Relaxed structures: AlGaSe5

Hydrostatic pressure was applied to AlGaSe5. The atoms and the lattice relaxed at each pressure.

AlGaSe5 (I-4), relaxed in PBEsol+D3(BJ) (our DFT code):
{"group": "I-4", "cell": {"a": 7.001, "c": 6.314}, "sites": [["Al", "2c", 0, 0.5, 0.25], ["Ga", "2d", 0, 0.5, 0.75], ["Se", "2a", 0, 0, 0], ["Se", "8g", 0.1769, 0.6925, 0.4995]]}

AlGaSe5 (I-4), relaxed in r2SCAN+D3(BJ)-ATM (our DFT code):
{"group": "I-4", "cell": {"a": 7.314, "c": 6.403}, "sites": [["Al", "2c", 0, 0.5, 0.25], ["Ga", "2d", 0, 0.5, 0.75], ["Se", "2a", 0, 0, 0], ["Se", "8g", 0.1723, 0.3214, 0.0011]]}

AlGaSe5 (I-4), relaxed in MS0 (VASP):
{"group": "I-4", "cell": {"a": 7.49, "c": 6.434}, "sites": [["Al", "2c", 0, 0.5, 0.25], ["Ga", "2d", 0, 0.5, 0.75], ["Se", "2a", 0, 0, 0], ["Se", "8g", 0.1596, 0.318, 0.0015]]}

AlGaSe5 (I-4), relaxed in LDA (SIESTA):
{"group": "I-4", "cell": {"a": 7.157, "c": 6.381}, "sites": [["Al", "2c", 0, 0.5, 0.25], ["Ga", "2d", 0, 0.5, 0.75], ["Se", "2a", 0, 0, 0], ["Se", "8g", 0.1757, 0.6864, 0.4988]]}

AlGaSe5 (I-4), at 0.5 GPa, relaxed in r2SCAN (our DFT code):
{"group": "I-4", "cell": {"a": 7.352, "c": 6.41}, "sites": [["Al", "2c", 0, 0.5, 0.25], ["Ga", "2d", 0, 0.5, 0.75], ["Se", "2a", 0, 0, 0], ["Se", "8g", 0.17, 0.3208, 0.0011]]}

AlGaSe5 (I-4), at 0.5 GPa, relaxed in PBEsol (VASP):
{"group": "I-4", "cell": {"a": 7.153, "c": 6.376}, "sites": [["Al", "2c", 0, 0.5, 0.25], ["Ga", "2d", 0, 0.5, 0.75], ["Se", "2a", 0, 0, 0], ["Se", "8g", 0.1787, 0.6835, 0.4995]]}

AlGaSe5 (I-4), at 0.5 GPa, relaxed in r2SCAN+D3(BJ)-ATM (our DFT code):
{"group": "I-4", "cell": {"a": 7.258, "c": 6.388}, "sites": [["Al", "2c", 0, 0.5, 0.25], ["Ga", "2d", 0, 0.5, 0.75], ["Se", "2a", 0, 0, 0], ["Se", "8g", 0.1756, 0.3221, 0.0011]]}

AlGaSe5 (I-4), at 0.5 GPa, relaxed in MS0 (VASP):
{"group": "I-4", "cell": {"a": 7.405, "c": 6.423}, "sites": [["Al", "2c", 0, 0.5, 0.25], ["Ga", "2d", 0, 0.5, 0.75], ["Se", "2a", 0, 0, 0], ["Se", "8g", 0.1648, 0.3193, 0.0015]]}

AlGaSe5 (I-4), at 0.5 GPa, relaxed in LDA (SIESTA):
{"group": "I-4", "cell": {"a": 7.114, "c": 6.363}, "sites": [["Al", "2c", 0, 0.5, 0.25], ["Ga", "2d", 0, 0.5, 0.75], ["Se", "2a", 0, 0, 0], ["Se", "8g", 0.1752, 0.689, 0.4988]]}

AlGaSe5 (I-4), at 1 GPa, relaxed in r2SCAN (our DFT code):
{"group": "I-4", "cell": {"a": 7.294, "c": 6.395}, "sites": [["Al", "2c", 0, 0.5, 0.25], ["Ga", "2d", 0, 0.5, 0.75], ["Se", "2a", 0, 0, 0], ["Se", "8g", 0.1734, 0.3216, 0.0011]]}

AlGaSe5 (I-4), at 1 GPa, relaxed in PBEsol (VASP):
{"group": "I-4", "cell": {"a": 7.105, "c": 6.359}, "sites": [["Al", "2c", 0, 0.5, 0.25], ["Ga", "2d", 0, 0.5, 0.75], ["Se", "2a", 0, 0, 0], ["Se", "8g", 0.1781, 0.6864, 0.4995]]}

AlGaSe5 (I-4), at 1 GPa, relaxed in r2SCAN+D3(BJ)-ATM (our DFT code):
{"group": "I-4", "cell": {"a": 7.21, "c": 6.372}, "sites": [["Al", "2c", 0, 0.5, 0.25], ["Ga", "2d", 0, 0.5, 0.75], ["Se", "2a", 0, 0, 0], ["Se", "8g", 0.1772, 0.6785, 0.499]]}

AlGaSe5 (I-4), at 1 GPa, relaxed in MS0 (VASP):
{"group": "I-4", "cell": {"a": 7.336, "c": 6.414}, "sites": [["Al", "2c", 0, 0.5, 0.25], ["Ga", "2d", 0, 0.5, 0.75], ["Se", "2a", 0, 0, 0], ["Se", "8g", 0.169, 0.3203, 0.0015]]}

AlGaSe5 (I-4), at 1 GPa, relaxed in LDA (SIESTA):
{"group": "I-4", "cell": {"a": 7.075, "c": 6.346}, "sites": [["Al", "2c", 0, 0.5, 0.25], ["Ga", "2d", 0, 0.5, 0.75], ["Se", "2a", 0, 0, 0], ["Se", "8g", 0.1747, 0.6913, 0.4988]]}

AlGaSe5 (I-4), at 1.5 GPa, relaxed in r2SCAN (our DFT code):
{"group": "I-4", "cell": {"a": 7.244, "c": 6.381}, "sites": [["Al", "2c", 0, 0.5, 0.25], ["Ga", "2d", 0, 0.5, 0.75], ["Se", "2a", 0, 0, 0], ["Se", "8g", 0.1765, 0.3223, 0.0011]]}

AlGaSe5 (I-4), at 1.5 GPa, relaxed in PBEsol (VASP):
{"group": "I-4", "cell": {"a": 7.063, "c": 6.341}, "sites": [["Al", "2c", 0, 0.5, 0.25], ["Ga", "2d", 0, 0.5, 0.75], ["Se", "2a", 0, 0, 0], ["Se", "8g", 0.1776, 0.689, 0.4995]]}

AlGaSe5 (I-4), at 1.5 GPa, relaxed in r2SCAN+D3(BJ)-ATM (our DFT code):
{"group": "I-4", "cell": {"a": 7.167, "c": 6.357}, "sites": [["Al", "2c", 0, 0.5, 0.25], ["Ga", "2d", 0, 0.5, 0.75], ["Se", "2a", 0, 0, 0], ["Se", "8g", 0.1767, 0.6809, 0.499]]}

AlGaSe5 (I-4), at 1.5 GPa, relaxed in MS0 (VASP):
{"group": "I-4", "cell": {"a": 7.287, "c": 6.401}, "sites": [["Al", "2c", 0, 0.5, 0.25], ["Ga", "2d", 0, 0.5, 0.75], ["Se", "2a", 0, 0, 0], ["Se", "8g", 0.172, 0.321, 0.0015]]}

AlGaSe5 (I-4), at 1.5 GPa, relaxed in LDA (SIESTA):
{"group": "I-4", "cell": {"a": 7.039, "c": 6.331}, "sites": [["Al", "2c", 0, 0.5, 0.25], ["Ga", "2d", 0, 0.5, 0.75], ["Se", "2a", 0, 0, 0], ["Se", "8g", 0.1742, 0.6936, 0.4988]]}

AlGaSe5 (I-4), at 2 GPa, relaxed in r2SCAN (our DFT code):
{"group": "I-4", "cell": {"a": 7.199, "c": 6.366}, "sites": [["Al", "2c", 0, 0.5, 0.25], ["Ga", "2d", 0, 0.5, 0.75], ["Se", "2a", 0, 0, 0], ["Se", "8g", 0.1771, 0.6791, 0.499]]}

AlGaSe5 (I-4), at 2 GPa, relaxed in PBEsol (VASP):
{"group": "I-4", "cell": {"a": 7.027, "c": 6.325}, "sites": [["Al", "2c", 0, 0.5, 0.25], ["Ga", "2d", 0, 0.5, 0.75], ["Se", "2a", 0, 0, 0], ["Se", "8g", 0.1772, 0.6912, 0.4995]]}

AlGaSe5 (I-4), at 2 GPa, relaxed in PBEsol+D3(BJ) (our DFT code):
{"group": "I-4", "cell": {"a": 6.881, "c": 6.244}, "sites": [["Al", "2c", 0, 0.5, 0.25], ["Ga", "2d", 0, 0.5, 0.75], ["Se", "2a", 0, 0, 0], ["Se", "8g", 0.1759, 0.6996, 0.4996]]}

AlGaSe5 (I-4), at 2 GPa, relaxed in r2SCAN+D3(BJ)-ATM (our DFT code):
{"group": "I-4", "cell": {"a": 7.129, "c": 6.342}, "sites": [["Al", "2c", 0, 0.5, 0.25], ["Ga", "2d", 0, 0.5, 0.75], ["Se", "2a", 0, 0, 0], ["Se", "8g", 0.1763, 0.6831, 0.499]]}

AlGaSe5 (I-4), at 2 GPa, relaxed in MS0 (VASP):
{"group": "I-4", "cell": {"a": 7.239, "c": 6.39}, "sites": [["Al", "2c", 0, 0.5, 0.25], ["Ga", "2d", 0, 0.5, 0.75], ["Se", "2a", 0, 0, 0], ["Se", "8g", 0.1749, 0.3216, 0.0014]]}

AlGaSe5 (I-4), at 2 GPa, relaxed in LDA (SIESTA):
{"group": "I-4", "cell": {"a": 7.009, "c": 6.313}, "sites": [["Al", "2c", 0, 0.5, 0.25], ["Ga", "2d", 0, 0.5, 0.75], ["Se", "2a", 0, 0, 0], ["Se", "8g", 0.174, 0.6952, 0.4989]]}
